Relaxed structures: La2BiO2

In La2BiO2, one La atom in 10 was replaced by Sc, V or Nb. All runs used one cell of 25 atoms, in which the atoms and the lattice relaxed.

Sc substituting for La in La2BiO2 (I4/mmm), 1 in 10, relaxed in r2SCAN:
{"group": "I4", "cell": {"a": 9.03, "c": 14.156}, "sites": [["Bi", "2a", 0, 0, 0.2006], ["Bi", "8c", 0.0947, 0.2894, 0.6985], ["La", "2a", 0, 0, 0.867], ["La", "8c", 0.1012, 0.3005, 0.3639], ["La", "8c", 0.1042, 0.3022, 0.0388], ["O", "4b", 0, 0.5, 0.4505], ["O", "8c", 0.0948, 0.8092, 0.4518], ["O", "8c", 0.1015, 0.7985, 0.9531], ["Sc", "2a", 0, 0, 0.5067]]}

Sc substituting for La in La2BiO2 (I4/mmm), 1 in 10, relaxed in PBEsol:
{"group": "I4", "cell": {"a": 8.932, "c": 13.973}, "sites": [["Bi", "2a", 0, 0, 0.2005], ["Bi", "8c", 0.0947, 0.2877, 0.6981], ["La", "2a", 0, 0, 0.8665], ["La", "8c", 0.101, 0.3002, 0.3633], ["La", "8c", 0.104, 0.3022, 0.0393], ["O", "4b", 0, 0.5, 0.4503], ["O", "8c", 0.0952, 0.8086, 0.452], ["O", "8c", 0.1013, 0.7984, 0.9532], ["Sc", "2a", 0, 0, 0.5088]]}

Sc substituting for La in La2BiO2 (I4/mmm), 1 in 10, relaxed in r2SCAN+rVV10:
{"group": "I4", "cell": {"a": 8.992, "c": 14.051}, "sites": [["Bi", "2a", 0, 0, 0.2005], ["Bi", "8c", 0.0947, 0.289, 0.6983], ["La", "2a", 0, 0, 0.8661], ["La", "8c", 0.101, 0.3002, 0.3633], ["La", "8c", 0.1041, 0.3021, 0.0394], ["O", "4b", 0, 0.5, 0.4503], ["O", "8c", 0.0949, 0.8091, 0.4522], ["O", "8c", 0.1015, 0.7985, 0.953], ["Sc", "2a", 0, 0, 0.5084]]}

Sc substituting for La in La2BiO2 (I4/mmm), 1 in 10, relaxed in HSE06:
{"group": "I4", "cell": {"a": 9.001, "c": 14.175}, "sites": [["Bi", "2a", 0, 0, 0.2007], ["Bi", "8c", 0.0941, 0.2881, 0.6985], ["La", "2a", 0, 0, 0.8681], ["La", "8c", 0.1013, 0.3006, 0.3644], ["La", "8c", 0.1042, 0.3023, 0.0383], ["O", "4b", 0, 0.5, 0.4505], ["O", "8c", 0.0948, 0.809, 0.4516], ["O", "8c", 0.1016, 0.7985, 0.9533], ["Sc", "2a", 0, 0, 0.506]]}

V substituting for La in La2BiO2 (I4/mmm), 1 in 10, spin-polarized, relaxed in r2SCAN:
{"group": "I4", "cell": {"a": 8.991, "c": 14.21}, "sites": [["Bi", "2a", 0, 0, 0.8002], ["Bi", "8c", 0.0959, 0.2936, 0.2998], ["La", "2a", 0, 0, 0.4677], ["La", "8c", 0.1017, 0.3013, 0.9634], ["La", "8c", 0.1063, 0.3031, 0.6396], ["O", "4b", 0, 0.5, 0.0512], ["O", "8c", 0.0927, 0.8129, 0.0521], ["O", "8c", 0.1018, 0.7982, 0.5538], ["V", "2a", 0, 0, 0.095]]}

V substituting for La in La2BiO2 (I4/mmm), 1 in 10, spin-polarized, relaxed in PBEsol:
{"group": "I4", "cell": {"a": 8.893, "c": 13.969}, "sites": [["Bi", "2a", 0, 0, 0.2], ["Bi", "8c", 0.0955, 0.292, 0.699], ["La", "2a", 0, 0, 0.8666], ["La", "8c", 0.1017, 0.3012, 0.3622], ["La", "8c", 0.1056, 0.303, 0.0408], ["O", "4b", 0, 0.5, 0.4506], ["O", "8c", 0.0923, 0.8137, 0.4534], ["O", "8c", 0.102, 0.7979, 0.9538], ["V", "2a", 0, 0, 0.4954]]}

V substituting for La in La2BiO2 (I4/mmm), 1 in 10, spin-polarized, relaxed in r2SCAN+rVV10:
{"group": "I4", "cell": {"a": 8.955, "c": 14.101}, "sites": [["Bi", "2a", 0, 0, 0.2], ["Bi", "8c", 0.0956, 0.2925, 0.6994], ["La", "2a", 0, 0, 0.8667], ["La", "8c", 0.1015, 0.301, 0.3627], ["La", "8c", 0.106, 0.303, 0.0402], ["O", "4b", 0, 0.5, 0.4508], ["O", "8c", 0.0928, 0.8128, 0.4527], ["O", "8c", 0.1018, 0.7981, 0.9536], ["V", "2a", 0, 0, 0.4972]]}

V substituting for La in La2BiO2 (I4/mmm), 1 in 10, spin-polarized, relaxed in HSE06:
{"group": "I4", "cell": {"a": 8.965, "c": 14.225}, "sites": [["Bi", "2a", 0, 0, 0.2005], ["Bi", "8c", 0.0954, 0.2928, 0.6999], ["La", "2a", 0, 0, 0.8686], ["La", "8c", 0.1018, 0.3015, 0.3638], ["La", "8c", 0.1059, 0.303, 0.0391], ["O", "4b", 0, 0.5, 0.4512], ["O", "8c", 0.0925, 0.813, 0.4518], ["O", "8c", 0.102, 0.7982, 0.954], ["V", "2a", 0, 0, 0.4944]]}

Nb substituting for La in La2BiO2 (I4/mmm), 1 in 10, relaxed in r2SCAN:
{"group": "I4", "cell": {"a": 9.068, "c": 13.658}, "sites": [["Bi", "2a", 0, 0, 0.2012], ["Bi", "8c", 0.0907, 0.2871, 0.6948], ["La", "2a", 0, 0, 0.8623], ["La", "8c", 0.0991, 0.3007, 0.0433], ["La", "8c", 0.1033, 0.3021, 0.3595], ["Nb", "2a", 0, 0, 0.5116], ["O", "4b", 0, 0.5, 0.4475], ["O", "8c", 0.0897, 0.818, 0.4577], ["O", "8c", 0.1056, 0.7986, 0.9522]]}

Nb substituting for La in La2BiO2 (I4/mmm), 1 in 10, relaxed in PBEsol:
{"group": "I4", "cell": {"a": 8.968, "c": 13.486}, "sites": [["Bi", "2a", 0, 0, 0.2009], ["Bi", "8c", 0.0913, 0.2843, 0.6941], ["La", "2a", 0, 0, 0.8623], ["La", "8c", 0.0991, 0.301, 0.0435], ["La", "8c", 0.1026, 0.3013, 0.3592], ["Nb", "2a", 0, 0, 0.5143], ["O", "4b", 0, 0.5, 0.4471], ["O", "8c", 0.0905, 0.8168, 0.458], ["O", "8c", 0.1052, 0.7983, 0.9523]]}

Nb substituting for La in La2BiO2 (I4/mmm), 1 in 10, relaxed in r2SCAN+rVV10:
{"group": "I4", "cell": {"a": 9.028, "c": 13.563}, "sites": [["Bi", "2a", 0, 0, 0.2011], ["Bi", "8c", 0.0918, 0.287, 0.6946], ["La", "2a", 0, 0, 0.8611], ["La", "8c", 0.099, 0.3006, 0.0437], ["La", "8c", 0.1029, 0.3017, 0.3589], ["Nb", "2a", 0, 0, 0.5138], ["O", "4b", 0, 0.5, 0.4472], ["O", "8c", 0.0898, 0.8179, 0.4583], ["O", "8c", 0.1055, 0.7986, 0.9519]]}

Nb substituting for La in La2BiO2 (I4/mmm), 1 in 10, relaxed in HSE06:
{"group": "I4", "cell": {"a": 9.034, "c": 13.652}, "sites": [["Bi", "2a", 0, 0, 0.2014], ["Bi", "8c", 0.091, 0.2861, 0.6945], ["La", "2a", 0, 0, 0.8631], ["La", "8c", 0.0988, 0.3008, 0.0432], ["La", "8c", 0.1036, 0.3023, 0.3596], ["Nb", "2a", 0, 0, 0.511], ["O", "4b", 0, 0.5, 0.4474], ["O", "8c", 0.0889, 0.8189, 0.4577], ["O", "8c", 0.106, 0.7987, 0.9523]]}
